Relaxed structures: Ga2AlN3

Biaxial strain was applied to Ga2AlN3 in the (0001) plane. Positive strain is tensile. The atoms and the rest of the lattice relaxed, so that the only stress is the imposed one.

Ga2AlN3 (P3m1), relaxed in HSE06 (VASP):
{"group": "P3m1", "cell": {"a": 3.157, "c": 15.351}, "sites": [["Al", "1b", "1/3", "2/3", 0.6673], ["Al", "1b", "1/3", "2/3", 0.998], ["Ga", "1b", "1/3", "2/3", 0.3328], ["Ga", "1c", "2/3", "1/3", 0.1635], ["Ga", "1c", "2/3", "1/3", 0.5022], ["Ga", "1c", "2/3", "1/3", 0.833], ["N", "1b", "1/3", "2/3", 0.1211], ["N", "1b", "1/3", "2/3", 0.4602], ["N", "1b", "1/3", "2/3", 0.7904], ["N", "1c", "2/3", "1/3", 0.2909], ["N", "1c", "2/3", "1/3", 0.63], ["N", "1c", "2/3", "1/3", 0.9607]]}

Ga2AlN3 (P3m1), -2% biaxial strain in the (0001) plane, relaxed in HSE06 (VASP):
{"group": "P3m1", "cell": {"a": 3.094, "c": 15.496}, "sites": [["Al", "1b", "1/3", "2/3", 0.668], ["Al", "1b", "1/3", "2/3", 0.9987], ["Ga", "1b", "1/3", "2/3", 0.3337], ["Ga", "1c", "2/3", "1/3", 0.1645], ["Ga", "1c", "2/3", "1/3", 0.5031], ["Ga", "1c", "2/3", "1/3", 0.8339], ["N", "1b", "1/3", "2/3", 0.1203], ["N", "1b", "1/3", "2/3", 0.4593], ["N", "1b", "1/3", "2/3", 0.7895], ["N", "1c", "2/3", "1/3", 0.29], ["N", "1c", "2/3", "1/3", 0.6292], ["N", "1c", "2/3", "1/3", 0.9599]]}

Ga2AlN3 (P3m1), -2% biaxial strain in the (0001) plane, relaxed in PBEsol (Quantum ESPRESSO):
{"group": "P3m1", "cell": {"a": 3.096, "c": 15.543}, "sites": [["Al", "1b", "1/3", "2/3", 0.6678], ["Al", "1b", "1/3", "2/3", 0.9987], ["Ga", "1b", "1/3", "2/3", 0.334], ["Ga", "1c", "2/3", "1/3", 0.1648], ["Ga", "1c", "2/3", "1/3", 0.5032], ["Ga", "1c", "2/3", "1/3", 0.8341], ["N", "1b", "1/3", "2/3", 0.1203], ["N", "1b", "1/3", "2/3", 0.4592], ["N", "1b", "1/3", "2/3", 0.7894], ["N", "1c", "2/3", "1/3", 0.29], ["N", "1c", "2/3", "1/3", 0.6289], ["N", "1c", "2/3", "1/3", 0.9597]]}

Ga2AlN3 (P3m1), -2% biaxial strain in the (0001) plane, relaxed in r2SCAN (VASP):
{"group": "P3m1", "cell": {"a": 3.096, "c": 15.538}, "sites": [["Al", "1b", "1/3", "2/3", 0.668], ["Al", "1b", "1/3", "2/3", 0.9985], ["Ga", "1b", "1/3", "2/3", 0.3339], ["Ga", "1c", "2/3", "1/3", 0.1644], ["Ga", "1c", "2/3", "1/3", 0.5035], ["Ga", "1c", "2/3", "1/3", 0.8341], ["N", "1b", "1/3", "2/3", 0.1197], ["N", "1b", "1/3", "2/3", 0.4594], ["N", "1b", "1/3", "2/3", 0.7892], ["N", "1c", "2/3", "1/3", 0.2899], ["N", "1c", "2/3", "1/3", 0.6295], ["N", "1c", "2/3", "1/3", 0.96]]}

Ga2AlN3 (P3m1), -1% biaxial strain in the (0001) plane, relaxed in HSE06 (VASP):
{"group": "P3m1", "cell": {"a": 3.125, "c": 15.423}, "sites": [["Al", "1b", "1/3", "2/3", 0.6676], ["Al", "1b", "1/3", "2/3", 0.9983], ["Ga", "1b", "1/3", "2/3", 0.3332], ["Ga", "1c", "2/3", "1/3", 0.164], ["Ga", "1c", "2/3", "1/3", 0.5027], ["Ga", "1c", "2/3", "1/3", 0.8335], ["N", "1b", "1/3", "2/3", 0.1207], ["N", "1b", "1/3", "2/3", 0.4597], ["N", "1b", "1/3", "2/3", 0.79], ["N", "1c", "2/3", "1/3", 0.2905], ["N", "1c", "2/3", "1/3", 0.6296], ["N", "1c", "2/3", "1/3", 0.9603]]}

Ga2AlN3 (P3m1), -1% biaxial strain in the (0001) plane, relaxed in PBEsol (Quantum ESPRESSO):
{"group": "P3m1", "cell": {"a": 3.128, "c": 15.466}, "sites": [["Al", "1b", "1/3", "2/3", 0.6674], ["Al", "1b", "1/3", "2/3", 0.9983], ["Ga", "1b", "1/3", "2/3", 0.3334], ["Ga", "1c", "2/3", "1/3", 0.1643], ["Ga", "1c", "2/3", "1/3", 0.5028], ["Ga", "1c", "2/3", "1/3", 0.8336], ["N", "1b", "1/3", "2/3", 0.1207], ["N", "1b", "1/3", "2/3", 0.4596], ["N", "1b", "1/3", "2/3", 0.7899], ["N", "1c", "2/3", "1/3", 0.2905], ["N", "1c", "2/3", "1/3", 0.6293], ["N", "1c", "2/3", "1/3", 0.9601]]}

Ga2AlN3 (P3m1), -1% biaxial strain in the (0001) plane, relaxed in r2SCAN (VASP):
{"group": "P3m1", "cell": {"a": 3.128, "c": 15.464}, "sites": [["Al", "1b", "1/3", "2/3", 0.6676], ["Al", "1b", "1/3", "2/3", 0.9982], ["Ga", "1b", "1/3", "2/3", 0.3334], ["Ga", "1c", "2/3", "1/3", 0.164], ["Ga", "1c", "2/3", "1/3", 0.503], ["Ga", "1c", "2/3", "1/3", 0.8337], ["N", "1b", "1/3", "2/3", 0.1202], ["N", "1b", "1/3", "2/3", 0.4598], ["N", "1b", "1/3", "2/3", 0.7897], ["N", "1c", "2/3", "1/3", 0.2903], ["N", "1c", "2/3", "1/3", 0.6298], ["N", "1c", "2/3", "1/3", 0.9604]]}

Ga2AlN3 (P3m1), +1% biaxial strain in the (0001) plane, relaxed in HSE06 (VASP):
{"group": "P3m1", "cell": {"a": 3.188, "c": 15.27}, "sites": [["Al", "1b", "1/3", "2/3", 0.6669], ["Al", "1b", "1/3", "2/3", 0.9976], ["Ga", "1b", "1/3", "2/3", 0.3323], ["Ga", "1c", "2/3", "1/3", 0.1631], ["Ga", "1c", "2/3", "1/3", 0.5018], ["Ga", "1c", "2/3", "1/3", 0.8326], ["N", "1b", "1/3", "2/3", 0.1216], ["N", "1b", "1/3", "2/3", 0.4606], ["N", "1b", "1/3", "2/3", 0.7909], ["N", "1c", "2/3", "1/3", 0.2913], ["N", "1c", "2/3", "1/3", 0.6303], ["N", "1c", "2/3", "1/3", 0.961]]}

Ga2AlN3 (P3m1), +1% biaxial strain in the (0001) plane, relaxed in PBEsol (Quantum ESPRESSO):
{"group": "P3m1", "cell": {"a": 3.191, "c": 15.308}, "sites": [["Al", "1b", "1/3", "2/3", 0.6667], ["Al", "1b", "1/3", "2/3", 0.9975], ["Ga", "1b", "1/3", "2/3", 0.3324], ["Ga", "1c", "2/3", "1/3", 0.1633], ["Ga", "1c", "2/3", "1/3", 0.5018], ["Ga", "1c", "2/3", "1/3", 0.8328], ["N", "1b", "1/3", "2/3", 0.1216], ["N", "1b", "1/3", "2/3", 0.4605], ["N", "1b", "1/3", "2/3", 0.7908], ["N", "1c", "2/3", "1/3", 0.2913], ["N", "1c", "2/3", "1/3", 0.6301], ["N", "1c", "2/3", "1/3", 0.961]]}

Ga2AlN3 (P3m1), +1% biaxial strain in the (0001) plane, relaxed in r2SCAN (VASP):
{"group": "P3m1", "cell": {"a": 3.191, "c": 15.313}, "sites": [["Al", "1b", "1/3", "2/3", 0.6669], ["Al", "1b", "1/3", "2/3", 0.9975], ["Ga", "1b", "1/3", "2/3", 0.3325], ["Ga", "1c", "2/3", "1/3", 0.1631], ["Ga", "1c", "2/3", "1/3", 0.5021], ["Ga", "1c", "2/3", "1/3", 0.8327], ["N", "1b", "1/3", "2/3", 0.1211], ["N", "1b", "1/3", "2/3", 0.4607], ["N", "1b", "1/3", "2/3", 0.7905], ["N", "1c", "2/3", "1/3", 0.2912], ["N", "1c", "2/3", "1/3", 0.6306], ["N", "1c", "2/3", "1/3", 0.9611]]}

Ga2AlN3 (P3m1), +2% biaxial strain in the (0001) plane, relaxed in HSE06 (VASP):
{"group": "P3m1", "cell": {"a": 3.22, "c": 15.195}, "sites": [["Al", "1b", "1/3", "2/3", 0.6666], ["Al", "1b", "1/3", "2/3", 0.9972], ["Ga", "1b", "1/3", "2/3", 0.3319], ["Ga", "1c", "2/3", "1/3", 0.1626], ["Ga", "1c", "2/3", "1/3", 0.5014], ["Ga", "1c", "2/3", "1/3", 0.8321], ["N", "1b", "1/3", "2/3", 0.1219], ["N", "1b", "1/3", "2/3", 0.4611], ["N", "1b", "1/3", "2/3", 0.7913], ["N", "1c", "2/3", "1/3", 0.2917], ["N", "1c", "2/3", "1/3", 0.6307], ["N", "1c", "2/3", "1/3", 0.9614]]}

Ga2AlN3 (P3m1), +2% biaxial strain in the (0001) plane, relaxed in PBEsol (Quantum ESPRESSO):
{"group": "P3m1", "cell": {"a": 3.223, "c": 15.231}, "sites": [["Al", "1b", "1/3", "2/3", 0.6664], ["Al", "1b", "1/3", "2/3", 0.9971], ["Ga", "1b", "1/3", "2/3", 0.332], ["Ga", "1c", "2/3", "1/3", 0.1629], ["Ga", "1c", "2/3", "1/3", 0.5015], ["Ga", "1c", "2/3", "1/3", 0.8323], ["N", "1b", "1/3", "2/3", 0.122], ["N", "1b", "1/3", "2/3", 0.461], ["N", "1b", "1/3", "2/3", 0.7912], ["N", "1c", "2/3", "1/3", 0.2918], ["N", "1c", "2/3", "1/3", 0.6306], ["N", "1c", "2/3", "1/3", 0.9613]]}

Ga2AlN3 (P3m1), +2% biaxial strain in the (0001) plane, relaxed in r2SCAN (VASP):
{"group": "P3m1", "cell": {"a": 3.223, "c": 15.239}, "sites": [["Al", "1b", "1/3", "2/3", 0.6666], ["Al", "1b", "1/3", "2/3", 0.9971], ["Ga", "1b", "1/3", "2/3", 0.3321], ["Ga", "1c", "2/3", "1/3", 0.1626], ["Ga", "1c", "2/3", "1/3", 0.5017], ["Ga", "1c", "2/3", "1/3", 0.8323], ["N", "1b", "1/3", "2/3", 0.1214], ["N", "1b", "1/3", "2/3", 0.4611], ["N", "1b", "1/3", "2/3", 0.791], ["N", "1c", "2/3", "1/3", 0.2916], ["N", "1c", "2/3", "1/3", 0.631], ["N", "1c", "2/3", "1/3", 0.9615]]}

Ga2AlN3 (P3m1), +2% biaxial strain in the (0001) plane, other dimensions held, relaxed in HSE06 (VASP):
{"group": "P3m1", "cell": {"a": 3.22, "c": 15.35}, "sites": [["Al", "1b", "1/3", "2/3", 0.6669], ["Al", "1b", "1/3", "2/3", 0.9976], ["Ga", "1b", "1/3", "2/3", 0.3322], ["Ga", "1c", "2/3", "1/3", 0.163], ["Ga", "1c", "2/3", "1/3", 0.5017], ["Ga", "1c", "2/3", "1/3", 0.8324], ["N", "1b", "1/3", "2/3", 0.1217], ["N", "1b", "1/3", "2/3", 0.4607], ["N", "1b", "1/3", "2/3", 0.791], ["N", "1c", "2/3", "1/3", 0.2914], ["N", "1c", "2/3", "1/3", 0.6304], ["N", "1c", "2/3", "1/3", 0.9611]]}

Ga2AlN3 (P3m1), +2% biaxial strain in the (0001) plane, other dimensions held, relaxed in PBEsol (Quantum ESPRESSO):
{"group": "P3m1", "cell": {"a": 3.223, "c": 15.387}, "sites": [["Al", "1b", "1/3", "2/3", 0.6667], ["Al", "1b", "1/3", "2/3", 0.9974], ["Ga", "1b", "1/3", "2/3", 0.3323], ["Ga", "1c", "2/3", "1/3", 0.1632], ["Ga", "1c", "2/3", "1/3", 0.5018], ["Ga", "1c", "2/3", "1/3", 0.8326], ["N", "1b", "1/3", "2/3", 0.1217], ["N", "1b", "1/3", "2/3", 0.4607], ["N", "1b", "1/3", "2/3", 0.7909], ["N", "1c", "2/3", "1/3", 0.2915], ["N", "1c", "2/3", "1/3", 0.6303], ["N", "1c", "2/3", "1/3", 0.961]]}

Ga2AlN3 (P3m1), +2% biaxial strain in the (0001) plane, other dimensions held, relaxed in r2SCAN (VASP):
{"group": "P3m1", "cell": {"a": 3.223, "c": 15.388}, "sites": [["Al", "1b", "1/3", "2/3", 0.6669], ["Al", "1b", "1/3", "2/3", 0.9974], ["Ga", "1b", "1/3", "2/3", 0.3323], ["Ga", "1c", "2/3", "1/3", 0.163], ["Ga", "1c", "2/3", "1/3", 0.5019], ["Ga", "1c", "2/3", "1/3", 0.8326], ["N", "1b", "1/3", "2/3", 0.1212], ["N", "1b", "1/3", "2/3", 0.4608], ["N", "1b", "1/3", "2/3", 0.7906], ["N", "1c", "2/3", "1/3", 0.2914], ["N", "1c", "2/3", "1/3", 0.6306], ["N", "1c", "2/3", "1/3", 0.9612]]}
